Crystal record: CsCrF3 (C2/m)

This crystal was modelled from CsCrCl3 (C2/m) by replacing Cl by F.

How was it computed?
PBEsol: plane-wave DFT (VASP), gave the structure

Computing times, on virtual CPUs of a shared server
Method | k-points | One run
PBEsol (VASP) | 5×5×6 | 3.3 min on 8 CPUs
One run is the wall time to compute the 10-atom cell from scratch, at fixed geometry with those k-points, plus any analysis of its bands, orbitals and charges, which differs between methods.

The spins were started parallel, and another order may lie lower.

What does the calculation predict?
Property | PBEsol
Band gap (eV) | 0.62
Formation energy (eV/atom) | −2.396
Spin moment per atom (μB) | 0.80
Volume per atom (Å³) | 19.38

In PBEsol the valence edge is mainly Cr d; the conduction edge is mainly Cr d. Local-orbital PBE in the program CP2K disagrees on the band gap, giving 0.91 eV.

Where are the atoms?
The crystal is monoclinic (C2/m). Its primitive cell in JSON:
{"lattice_angstrom": [[5.4654, -3.0435, 0.3233], [5.4654, 3.0435, 0.3233], [0.1384, 0.0, 5.8347]], "species": ["F", "F", "F", "F", "F", "F", "Cr", "Cr", "Cs", "Cs"], "fractional": [[0.1531, 0.1531, 0.6415], [0.8469, 0.8469, 0.3585], [0.2784, 0.8521, 0.2075], [0.1479, 0.7216, 0.7925], [0.7216, 0.1479, 0.7925], [0.8521, 0.2784, 0.2075], [0.0, 0.0, 0.0], [0.0, 0.0, 0.5], [0.3305, 0.3305, 0.2339], [0.6695, 0.6695, 0.7661]]}